Relaxed structures: Al4AsSb3

In Al4AsSb3, every As atom was replaced by N or P. Each began in the structure of Al4AsSb3, and the atoms and the lattice relaxed within its symmetry.

Al4AsSb3 (I-42m), relaxed in vdW-DF-cx (VASP):
{"group": "I-42m", "cell": {"a": 6.062, "c": 12.105}, "sites": [["Al", "8i", 0.2366, 0.2366, 0.3798], ["As", "2b", 0, 0, 0.5], ["Sb", "2a", 0, 0, 0], ["Sb", "4d", 0, 0.5, 0.25]]}

Al4AsSb3 (I-42m), relaxed in vdW-DF2 (VASP):
{"group": "I-42m", "cell": {"a": 6.231, "c": 12.444}, "sites": [["Al", "8i", 0.237, 0.237, 0.3795], ["As", "2b", 0, 0, 0.5], ["Sb", "2a", 0, 0, 0], ["Sb", "4d", 0, 0.5, 0.25]]}

Al4NSb3 (I-42m), relaxed in r2SCAN (our DFT code):
{"group": "I-42m", "cell": {"a": 5.744, "c": 11.104}, "sites": [["Al", "8i", 0.1936, 0.1936, 0.3955], ["N", "2b", 0, 0, 0.5], ["Sb", "2a", 0, 0, 0], ["Sb", "4d", 0, 0.5, 0.25]]}

Al4NSb3 (I-42m), relaxed in PBEsol (our DFT code):
{"group": "I-42m", "cell": {"a": 5.74, "c": 11.018}, "sites": [["Al", "8i", 0.1933, 0.1933, 0.3958], ["N", "2b", 0, 0, 0.5], ["Sb", "2a", 0, 0, 0], ["Sb", "4d", 0, 0.5, 0.25]]}

Al4NSb3 (I-42m), relaxed in HSE06 (VASP):
{"group": "I-42m", "cell": {"a": 5.732, "c": 11.074}, "sites": [["Al", "8i", 0.1932, 0.1932, 0.3955], ["N", "2b", 0, 0, 0.5], ["Sb", "2a", 0, 0, 0], ["Sb", "4d", 0, 0.5, 0.25]]}

Al4NSb3 (I-42m), relaxed in LDA (CP2K):
{"group": "I-42m", "cell": {"a": 5.688, "c": 10.943}, "sites": [["Al", "8i", 0.1936, 0.1936, 0.3952], ["N", "2b", 0, 0, 0.5], ["Sb", "2a", 0, 0, 0], ["Sb", "4d", 0, 0.5, 0.25]]}

Al4PSb3 (I-42m), relaxed in r2SCAN (our DFT code):
{"group": "I-42m", "cell": {"a": 6.0, "c": 11.967}, "sites": [["Al", "8i", 0.2305, 0.2305, 0.382], ["P", "2b", 0, 0, 0.5], ["Sb", "2a", 0, 0, 0], ["Sb", "4d", 0, 0.5, 0.25]]}

Al4PSb3 (I-42m), relaxed in vdW-DF-cx (VASP):
{"group": "I-42m", "cell": {"a": 6.005, "c": 11.972}, "sites": [["Al", "8i", 0.2299, 0.2299, 0.3822], ["P", "2b", 0, 0, 0.5], ["Sb", "2a", 0, 0, 0], ["Sb", "4d", 0, 0.5, 0.25]]}

Al4PSb3 (I-42m), relaxed in vdW-DF2 (VASP):
{"group": "I-42m", "cell": {"a": 6.159, "c": 12.279}, "sites": [["Al", "8i", 0.2293, 0.2293, 0.3822], ["P", "2b", 0, 0, 0.5], ["Sb", "2a", 0, 0, 0], ["Sb", "4d", 0, 0.5, 0.25]]}

Al4PSb3 (I-42m), relaxed in HSE06 (VASP):
{"group": "I-42m", "cell": {"a": 5.991, "c": 11.952}, "sites": [["Al", "8i", 0.2304, 0.2304, 0.382], ["P", "2b", 0, 0, 0.5], ["Sb", "2a", 0, 0, 0], ["Sb", "4d", 0, 0.5, 0.25]]}

Al4PSb3 (I-42m), relaxed in LDA (CP2K):
{"group": "I-42m", "cell": {"a": 5.93, "c": 11.828}, "sites": [["Al", "8i", 0.2309, 0.2309, 0.3818], ["P", "2b", 0, 0, 0.5], ["Sb", "2a", 0, 0, 0], ["Sb", "4d", 0, 0.5, 0.25]]}

Al4PSb3 (I-42m), held on the lattice of Al4AsSb3, relaxed in r2SCAN (our DFT code):
{"group": "I-42m", "cell": {"a": 6.053, "c": 12.089}, "sites": [["Al", "8i", 0.2305, 0.2305, 0.3819], ["P", "2b", 0, 0, 0.5], ["Sb", "2a", 0, 0, 0], ["Sb", "4d", 0, 0.5, 0.25]]}

Al4PSb3 (I-42m), held on the lattice of Al4AsSb3, relaxed in PBEsol (our DFT code):
{"group": "I-42m", "cell": {"a": 6.037, "c": 12.055}, "sites": [["Al", "8i", 0.2304, 0.2304, 0.382], ["P", "2b", 0, 0, 0.5], ["Sb", "2a", 0, 0, 0], ["Sb", "4d", 0, 0.5, 0.25]]}

Al4PSb3 (I-42m), held on the lattice of Al4AsSb3, relaxed in HSE06 (VASP):
{"group": "I-42m", "cell": {"a": 6.046, "c": 12.079}, "sites": [["Al", "8i", 0.2305, 0.2305, 0.382], ["P", "2b", 0, 0, 0.5], ["Sb", "2a", 0, 0, 0], ["Sb", "4d", 0, 0.5, 0.25]]}

Al4PSb3 (I-42m), held on the lattice of Al4AsSb3, relaxed in LDA (CP2K):
{"group": "I-42m", "cell": {"a": 5.984, "c": 11.953}, "sites": [["Al", "8i", 0.2309, 0.2309, 0.3817], ["P", "2b", 0, 0, 0.5], ["Sb", "2a", 0, 0, 0], ["Sb", "4d", 0, 0.5, 0.25]]}
